Relaxed structures: Mg2NiBr6

Sheets with different numbers of layers were taken from layered Mg2NiBr6, stacked as in the bulk. Each sheet stands free in vacuum, and its atoms and in-plane lattice relaxed.

Mg2NiBr6 (C2/m), spin-polarized, relaxed in rVV10 (our DFT code):
{"group": "C2/m", "cell": {"a": 14.004, "b": 3.812, "c": 9.052, "beta": 105.15}, "sites": [["Br", "4i", 0.027, 0, 0.2948], ["Br", "4i", 0.1303, 0.5, 0.025], ["Br", "4i", 0.195, 0.5, 0.6378], ["Mg", "4i", 0.1657, 0.5, 0.3308], ["Ni", "2a", 0, 0, 0]]}

Mg2NiBr6 (C2/m), spin-polarized, relaxed in r2SCAN+D3(BJ) (our DFT code):
{"group": "C2/m", "cell": {"a": 14.084, "b": 3.761, "c": 9.032, "beta": 106.24}, "sites": [["Br", "4i", 0.0287, 0, 0.2927], ["Br", "4i", 0.1284, 0.5, 0.0264], ["Br", "4i", 0.1968, 0.5, 0.636], ["Mg", "4i", 0.1657, 0.5, 0.3307], ["Ni", "2a", 0, 0, 0]]}

A sheet of Mg2NiBr6 (C2/m), 1 layer, spin-polarized, relaxed in HSE06+D3 (VASP):
9
Lattice="3.7754 0 0 -1.8877 9.8165 0 0 0 16.0651" pbc="T T F"
Br 1.888 5.451 6.519
Br 0 2.109 6.564
Br 0 8.799 6.593
Ni 0 0 8.033
Mg 1.888 3.249 8.037
Mg 0 6.567 8.028
Br 1.888 1.017 9.472
Br 0 4.366 9.546
Br 1.888 7.708 9.501

A sheet of Mg2NiBr6 (C2/m), 1 layer, spin-polarized, relaxed in rVV10 (our DFT code):
9
Lattice="3.8076 0 0 -1.9038 9.8806 0 0 0 16.0651" pbc="T T F"
Br 0 2.12 6.535
Br 1.904 5.491 6.493
Br 0 8.863 6.578
Ni 0 0 8.033
Mg 1.904 3.267 8.031
Mg 0 6.614 8.034
Br 1.904 1.017 9.487
Br 1.904 7.761 9.53
Br 0 4.389 9.572

A sheet of Mg2NiBr6 (C2/m), 1 layer, spin-polarized, relaxed in r2SCAN+D3(BJ) (our DFT code):
9
Lattice="3.7637 0 0 -1.8818 9.7847 0 0 0 16.0651" pbc="T T F"
Br 1.882 5.434 6.512
Br 0 2.095 6.558
Br 0 8.779 6.594
Ni 0 0 8.033
Mg 1.882 3.236 8.035
Mg 0 6.549 8.03
Br 1.882 1.006 9.471
Br 1.882 7.69 9.507
Br 0 4.35 9.553

A sheet of Mg2NiBr6 (C2/m), 1 layer, spin-polarized, relaxed in r2SCAN+rVV10 (our DFT code):
9
Lattice="3.7599 0 0 -1.88 9.777 0 0 0 16.0651" pbc="T T F"
Br 1.88 5.43 6.512
Br 0 2.091 6.559
Br 0 8.773 6.596
Ni 0 0 8.033
Mg 1.88 3.233 8.035
Mg 0 6.544 8.03
Br 1.88 1.004 9.47
Br 1.88 7.686 9.506
Br 0 4.347 9.553

A sheet of Mg2NiBr6 (C2/m), 2 layers, spin-polarized, relaxed in HSE06+D3 (VASP):
18
Lattice="3.7743 0 0 -1.8871 9.8144 0 0 0 22.2503" pbc="T T F"
Br 0 2.103 6.431
Br 1.887 5.447 6.382
Br 0 8.796 6.464
Mg 1.887 3.246 7.902
Mg 0 6.562 7.891
Ni 1.887 9.812 7.905
Br 1.887 1.017 9.341
Br 0 4.362 9.403
Br 1.887 7.699 9.365
Br 0 8.709 12.848
Br 0 2.24 12.91
Br 1.887 5.372 12.885
Mg 0 0.011 14.348
Ni 1.887 3.259 14.346
Mg 0 6.509 14.359
Br 1.887 1.154 15.819
Br 0 4.275 15.786
Br 1.887 7.624 15.869

A sheet of Mg2NiBr6 (C2/m), 2 layers, spin-polarized, relaxed in rVV10 (our DFT code):
18
Lattice="3.8094 0 0 -1.9047 9.8837 0 0 0 22.2503" pbc="T T F"
Br 0 2.114 6.528
Br 1.905 5.494 6.471
Br 0 8.873 6.579
Ni 0 0.002 8.038
Mg 1.905 3.269 8.014
Mg 0 6.614 8.013
Br 1.905 1.027 9.49
Br 0 4.393 9.544
Br 1.905 7.754 9.517
Br 1.905 5.409 12.733
Br 0 8.77 12.706
Br 0 2.253 12.76
Mg 0 0.01 14.236
Ni 1.905 3.278 14.212
Mg 0 6.55 14.237
Br 1.905 1.165 15.723
Br 0 4.291 15.671
Br 1.905 7.669 15.78

A sheet of Mg2NiBr6 (C2/m), 2 layers, spin-polarized, relaxed in r2SCAN+D3(BJ) (our DFT code):
18
Lattice="3.7623 0 0 -1.8812 9.7807 0 0 0 22.2503" pbc="T T F"
Br 0 2.089 6.523
Br 1.881 5.432 6.467
Br 0 8.777 6.563
Ni 0 0 8.004
Mg 1.881 3.234 7.994
Mg 0 6.543 7.987
Br 1.881 1.009 9.44
Br 0 4.348 9.502
Br 1.881 7.679 9.467
Br 0 8.678 12.748
Br 0 2.236 12.81
Br 1.881 5.347 12.783
Ni 1.881 3.246 14.246
Mg 0 0.012 14.256
Mg 0 6.483 14.263
Br 1.881 1.157 15.728
Br 0 4.249 15.687
Br 1.881 7.595 15.783

A sheet of Mg2NiBr6 (C2/m), 2 layers, spin-polarized, relaxed in r2SCAN+rVV10 (our DFT code):
18
Lattice="3.7596 0 0 -1.8798 9.7751 0 0 0 22.2503" pbc="T T F"
Br 0 2.084 6.526
Br 1.88 5.428 6.469
Br 0 8.773 6.568
Mg 1.88 3.23 7.996
Mg 0 6.539 7.989
Ni -1.88 9.774 8.008
Br 1.88 1.007 9.445
Br 0 4.344 9.507
Br 1.88 7.675 9.471
Br 0 8.675 12.743
Br 0 2.237 12.806
Br 1.88 5.343 12.779
Ni 1.88 3.245 14.243
Mg 0 0.014 14.255
Mg 0 6.48 14.261
Br 1.88 1.16 15.725
Br 0 4.246 15.682
Br 1.88 7.591 15.781
